LaPdPb2 (P4/mmm)

LaPdPb2 was derived from LaPb3 (Pm-3m) by replacing 33.3% of the Pb by Pd in an ordered pattern.

The geometry is from PBEsol (Quantum ESPRESSO, 40 Ry cutoff) under symmetry constraints. Values from the machine-learned potential PET-OMAD-S and LDA (GPAW) follow a separate relaxation.

Computing times, on virtual CPUs of a shared Intel Xeon server
Method | k-points | One run
PBEsol (Quantum ESPRESSO) | 8×8×8 | 2.6 min on 2 CPUs
LDA (GPAW) | 8×8×8 | not given
rSCAN (VASP) | 8×8×8 | not given
PET-OMAD-S | n/a | under 1 s on 1 CPU
One run is the wall time to compute the 4-atom cell from scratch, at fixed geometry with those k-points, plus any analysis of its bands, orbitals and charges, which differs between methods.

A machine-learned potential finds that this structure, once disturbed, distorts and gains at least 85 meV per atom. The density of states is a broadened average over interpolated bands, and can be 20% or more from the value at the Fermi level itself.

Property | Method and value
Formation energy (eV/atom) | PBEsol gives −0.438, PET-OMAD-S gives −0.449, LDA gives −0.451
Volume per atom (Å³) | PBEsol gives 25.08, PET-OMAD-S gives 25.23, LDA gives 24.35
Bulk modulus (GPa) | PBEsol gives 73, PET-OMAD-S gives 64, LDA gives 80
Density of states within 0.4 eV of E_F (states/eV per atom) | PBEsol gives 0.61, LDA gives 0.61
Shear modulus (GPa) | PBEsol gives 26, PET-OMAD-S gives 20, LDA gives 28
Debye temperature from elasticity (K) | PBEsol gives 178, PET-OMAD-S gives 157, LDA gives 181

It has no band gap in PBEsol. Local-orbital optB88-vdW in the program CP2K disagrees on the volume per atom, giving 27.26 Å³.

At 0 K, PBEsol finds a vibration that is very soft or unstable.

The crystal is tetragonal (P4/mmm). Its primitive cell in fractional coordinates:
a, b, c = 4.703, 4.619, 4.619 Å; α, β, γ = 90°, 90°, 90°
La 0 0 0
Pd 0 0.5 0.5
Pb 0.5 0.5 0
Pb 0.5 0 0.5